Relaxed structures: Sb2S3

Biaxial strain was applied to Sb2S3 in the (0001) plane. Positive strain is tensile. The atoms and the rest of the lattice relaxed, so that the only stress is the imposed one.

Sb2S3 (R-3m), -1% biaxial strain in the (0001) plane, relaxed in PBE+D3(BJ) (VASP):
{"group": "R-3m", "cell": {"a": 3.84, "c": 27.449}, "sites": [["S", "3a", 0, 0, 0], ["S", "6c", 0, 0, 0.2142], ["Sb", "6c", 0, 0, 0.3992]]}

Sb2S3 (R-3m), +0.5% biaxial strain in the (0001) plane, relaxed in PBE+D3(BJ) (VASP):
{"group": "R-3m", "cell": {"a": 3.898, "c": 27.038}, "sites": [["S", "3a", 0, 0, 0], ["S", "6c", 0, 0, 0.2143], ["Sb", "6c", 0, 0, 0.3994]]}

Sb2S3 (R-3m), +1% biaxial strain in the (0001) plane, relaxed in PBE+D3(BJ) (VASP):
{"group": "R-3m", "cell": {"a": 3.917, "c": 26.895}, "sites": [["S", "3a", 0, 0, 0], ["S", "6c", 0, 0, 0.2143], ["Sb", "6c", 0, 0, 0.3994]]}

Sb2S3 (R-3m), +1% biaxial strain in the (0001) plane, other dimensions held, relaxed in PBE+D3(BJ) (VASP):
{"group": "R-3m", "cell": {"a": 3.917, "c": 27.176}, "sites": [["S", "3a", 0, 0, 0], ["S", "6c", 0, 0, 0.2152], ["Sb", "6c", 0, 0, 0.399]]}
